Relaxed structures: Hf4CN3

In Hf4CN3, one Hf atom in 16 (next to 2 C and 4 N) was replaced by Zr or Ta. All runs used one cell of 32 atoms, in which the atoms and the lattice relaxed.

Zr substituting for Hf (next to 2 C and 4 N) in Hf4CN3 (Pm-3m), 1 in 16, relaxed in r2SCAN (VASP):
{"group": "I4/mmm", "cell": {"a": 9.092, "c": 9.094}, "sites": [["C", "4d", 0, 0.5, 0.25], ["C", "4e", 0, 0, 0.2472], ["Hf", "2a", 0, 0, 0], ["Hf", "4c", 0, 0.5, 0], ["Hf", "8h", 0.2494, 0.2494, 0.5], ["Hf", "16n", 0, 0.2498, 0.2503], ["N", "8f", 0.25, 0.25, 0.25], ["N", "8i", 0, 0.2503, 0], ["N", "8j", 0, 0.2535, 0.5], ["Zr", "2b", 0, 0, 0.5]]}

Zr substituting for Hf (next to 2 C and 4 N) in Hf4CN3 (Pm-3m), 1 in 16, relaxed in PBE (VASP):
{"group": "I4/mmm", "cell": {"a": 9.133, "c": 9.134}, "sites": [["C", "4d", 0, 0.5, 0.25], ["C", "4e", 0, 0, 0.2477], ["Hf", "2a", 0, 0, 0], ["Hf", "4c", 0, 0.5, 0], ["Hf", "8h", 0.2495, 0.2495, 0.5], ["Hf", "16n", 0, 0.2498, 0.2503], ["N", "8f", 0.25, 0.25, 0.25], ["N", "8i", 0, 0.2502, 0], ["N", "8j", 0, 0.253, 0.5], ["Zr", "2b", 0, 0, 0.5]]}

Ta substituting for Hf (next to 2 C and 4 N) in Hf4CN3 (Pm-3m), 1 in 16, relaxed in r2SCAN (VASP):
{"group": "I4/mmm", "cell": {"a": 9.069, "c": 9.059}, "sites": [["C", "4d", 0, 0.5, 0.25], ["C", "4e", 0, 0, 0.251], ["Hf", "2a", 0, 0, 0], ["Hf", "4c", 0, 0.5, 0], ["Hf", "8h", 0.2482, 0.2482, 0.5], ["Hf", "16n", 0, 0.2494, 0.2511], ["N", "8f", 0.25, 0.25, 0.25], ["N", "8i", 0, 0.2503, 0], ["N", "8j", 0, 0.251, 0.5], ["Ta", "2b", 0, 0, 0.5]]}

Ta substituting for Hf (next to 2 C and 4 N) in Hf4CN3 (Pm-3m), 1 in 16, relaxed in PBE (VASP):
{"group": "I4/mmm", "cell": {"a": 9.109, "c": 9.1}, "sites": [["C", "4d", 0, 0.5, 0.25], ["C", "4e", 0, 0, 0.2517], ["Hf", "2a", 0, 0, 0], ["Hf", "4c", 0, 0.5, 0], ["Hf", "8h", 0.2485, 0.2485, 0.5], ["Hf", "16n", 0, 0.2495, 0.2509], ["N", "8f", 0.25, 0.25, 0.25], ["N", "8i", 0, 0.2502, 0], ["N", "8j", 0, 0.25, 0.5], ["Ta", "2b", 0, 0, 0.5]]}
